Trigonal In6GaPAs6 from first principles

The starting structure is that of InAs (F-43m), with 1/7 of the In replaced by Ga and 1/7 of the As replaced by P in one ordered arrangement.

How was it computed?
We optimised the atoms and lattice with plane-wave r2SCAN in VASP, keeping the symmetry. For comparison we relaxed it with PBEsol (VASP) and the machine-learned potential PET-OMat-S.

Computing times, on virtual CPUs of a shared Intel Xeon server
Method | k-points | One run
r2SCAN (VASP) | 9×9×9 | 6.2 min on 16 CPUs
PBEsol (VASP) | 9×9×9 | 3.7 min on 16 CPUs
revTPSS (VASP) | 9×9×9 | 23 min on 16 CPUs
PET-OMat-S | n/a | under 1 s on 1 CPU
One run is the wall time to compute the 14-atom cell from scratch, at fixed geometry with those k-points, plus any analysis of its bands, orbitals and charges, which differs between methods.

The formation energy's elemental references include orthorhombic P.

Where are the atoms?
The crystal is trigonal (R3m). Its primitive cell in extended XYZ format, in Å:
14
Lattice="4.2555 0 0 -2.1278 -3.6854 0 0 2.4569 -24.3787" pbc="T T T"
P 2.128 -1.228 -14.086
Ga 2.128 1.228 -14.745
As 2.128 -1.228 -24.308
As 2.128 -1.228 -3.487
As 0 -2.457 -7.045
As 0 0 -10.6
As 2.128 1.228 -17.2
As 0 0 -20.75
In 2.128 -1.228 -0.849
In 0 -2.457 -4.407
In 0 0 -7.964
In 2.128 -1.228 -11.521
In 0 0 -18.111
In 2.128 -1.228 -21.669

Ga has 1 As at 2.46 and 3 P at 2.54 Å.

What does the calculation predict?
Property | r2SCAN | PBEsol | PET-OMat-S
Formation energy (eV/atom) | −0.372 | −0.190 | −0.224
Volume per atom (Å³) | 27.31 | 27.06 | 28.40
Bulk modulus (GPa) | n/a | n/a | 50

It has no band gap in r2SCAN.

What is known of its stability?
At 0 K, PET-OMat-S finds no imaginary vibration in a supercell of 56 atoms.